Relaxed structures: BaScAuSe3

One point defect at a time was put into BaScAuSe3: Au-on-Sc antisite; Au-on-Se antisite (next to 3 Au, 2 Ba and 1 Sc); Ba vacancy. The perfect cell has 24 atoms. Its lattice was held, and the atoms relaxed.

A neutral Au-on-Sc antisite in BaScAuSe3 (P21/m), 24-atom cell, relaxed in r2SCAN:
24
Lattice="0 -8.2306 0 8.3163 0 0.0185 -2.806 4.1153 9.0594" pbc="T T T"
Se 7.062 -7.361 1.253
Se 3.278 -7.276 1.274
Se 3.278 -3.013 1.274
Se 7.062 -2.927 1.253
Au 5.126 -5.144 1.39
Sc 5.162 -1.029 1.417
Ba 0.951 -5.144 2.112
Ba 1.085 -1.029 2.365
Au 6.288 -2.821 3.875
Au 6.288 0.763 3.875
Se 5.039 -5.144 3.957
Se 4.543 -1.029 4.164
Se 0.915 -3.188 5.017
Se 0.915 1.13 5.017
Au -0.892 -5.144 5.068
Au -0.417 -1.029 5.342
Ba 4.397 -3.093 6.825
Ba 4.397 1.035 6.825
Sc 0.27 -3.136 7.693
Sc 0.27 1.079 7.693
Se -1.562 -1.029 7.786
Se -1.573 3.086 7.751
Se 2.127 3.086 7.786
Se 2.117 -1.029 7.925

A neutral Au-on-Sc antisite in BaScAuSe3 (P21/m), 24-atom cell, relaxed in PBEsol:
24
Lattice="0 -8.1224 0 8.1279 0 0.0044 -2.7576 4.0612 8.9629" pbc="T T T"
Se 6.927 -7.267 1.17
Se 6.927 -2.886 1.17
Se 3.216 -7.14 1.251
Au 5.081 -5.076 1.35
Se 3.216 -3.013 1.251
Sc 5.027 -1.015 1.41
Ba 0.9 -5.076 2.174
Ba 1.106 -1.015 2.431
Au 6.266 -2.747 3.702
Au 6.266 0.717 3.702
Se 4.935 -5.076 3.909
Se 4.429 -1.015 4.093
Se 0.877 -3.147 4.937
Se 0.877 1.116 4.937
Au -0.985 -5.076 5.259
Au -0.47 -1.015 5.453
Ba 4.268 -3.059 6.615
Ba 4.268 1.028 6.615
Sc 0.224 -3.103 7.576
Sc 0.224 1.073 7.576
Se 2.065 3.046 7.681
Se -1.623 -1.015 7.758
Se 2.054 -1.015 7.807
Se -1.628 3.046 7.783

A neutral Au-on-Se antisite (next to 3 Au, 2 Ba and 1 Sc) in BaScAuSe3 (P21/m), 24-atom cell, relaxed in r2SCAN:
24
Lattice="0 -8.2306 0 8.3163 0 0.0185 -2.806 4.1153 9.0594" pbc="T T T"
Se 3.402 -7.167 1.284
Se 7.049 -7.219 1.29
Sc 5.242 -5.144 1.319
Se 3.402 -3.121 1.284
Se 7.049 -3.07 1.29
Sc 5.23 -1.029 1.443
Ba 1.089 -5.144 2.249
Ba 1.138 -1.029 2.321
Au 6.11 -3.042 3.975
Au 6.11 0.984 3.975
Au 4.245 -5.144 4.077
Se 4.558 -1.029 4.078
Au -0.845 -5.144 4.919
Se 0.918 -3.162 4.968
Se 0.918 1.104 4.968
Au -0.58 -1.029 5.3
Ba 4.481 -3.098 6.86
Ba 4.481 1.04 6.86
Sc 0.344 -3.108 7.622
Sc 0.344 1.05 7.622
Se -1.483 -1.029 7.825
Se 2.208 -1.029 7.767
Se -1.463 3.086 7.825
Se 2.179 3.086 7.815

A neutral Au-on-Se antisite (next to 3 Au, 2 Ba and 1 Sc) in BaScAuSe3 (P21/m), 24-atom cell, relaxed in PBEsol:
24
Lattice="0 -8.1224 0 8.1279 0 0.0044 -2.7576 4.0612 8.9629" pbc="T T T"
Se 6.935 -7.125 1.213
Se 6.935 -3.028 1.213
Se 3.305 -7.07 1.288
Sc 5.127 -5.076 1.302
Se 3.305 -3.083 1.288
Sc 5.119 -1.015 1.434
Ba 1.038 -5.076 2.323
Ba 1.107 -1.015 2.351
Au 6.082 -2.998 3.737
Au 6.082 0.967 3.737
Au 4.188 -5.076 4.018
Se 4.486 -1.015 4.047
Se 0.873 -3.115 4.917
Se 0.873 1.084 4.917
Au -0.923 -5.076 5.109
Au -0.644 -1.015 5.332
Ba 4.356 -3.059 6.677
Ba 4.356 1.029 6.677
Sc 0.301 -3.058 7.539
Sc 0.301 1.028 7.539
Se 2.152 -1.015 7.669
Se 2.114 3.046 7.719
Se -1.523 -1.015 7.787
Se -1.501 3.046 7.773

A neutral Ba vacancy in BaScAuSe3 (P21/m), 24-atom cell, relaxed in r2SCAN:
23
Lattice="0 -8.2306 0 8.3163 0 0.0185 -2.806 4.1153 9.0594" pbc="T T T"
Se 6.977 -7.211 1.255
Se 6.977 -3.077 1.255
Sc 5.152 -1.029 1.32
Se 3.338 -7.191 1.374
Sc 5.154 -5.144 1.417
Se 3.338 -3.097 1.374
Ba 1.019 -1.029 2.168
Au 6.239 -3.171 3.844
Au 6.239 1.113 3.844
Se 4.688 -5.144 4.182
Se 4.838 -1.029 4.168
Au -0.371 -5.144 4.438
Se 0.79 -3.042 5.057
Au -0.844 -1.029 5.142
Se 0.79 0.984 5.057
Ba 4.474 -3.089 6.935
Ba 4.474 1.032 6.935
Se 2.125 3.086 7.722
Sc 0.267 -3.082 7.823
Se -1.514 -1.029 7.835
Se 2.126 -1.029 7.765
Sc 0.267 1.025 7.823
Se -1.506 3.086 7.829

A neutral Ba vacancy in BaScAuSe3 (P21/m), 24-atom cell, relaxed in PBEsol:
23
Lattice="0 -8.1224 0 8.1279 0 0.0044 -2.7576 4.0612 8.9629" pbc="T T T"
Se 6.854 -7.112 1.174
Se 6.854 -3.041 1.174
Sc 5.036 -1.015 1.315
Se 3.237 -7.088 1.37
Sc 5.049 -5.076 1.421
Se 3.237 -3.065 1.37
Ba 0.98 -1.015 2.201
Au 6.142 -3.117 3.693
Au 6.142 1.086 3.693
Se 4.582 -5.076 4.13
Se 4.717 -1.015 4.1
Au -0.315 -5.076 4.389
Se 0.797 -2.971 5.023
Se 0.797 0.94 5.023
Au -0.915 -1.015 5.273
Ba 4.343 -3.051 6.771
Ba 4.343 1.02 6.771
Se 2.064 3.046 7.632
Sc 0.228 -3.042 7.73
Se 2.067 -1.015 7.673
Sc 0.228 1.011 7.73
Se -1.56 -1.015 7.847
Se -1.525 3.046 7.759
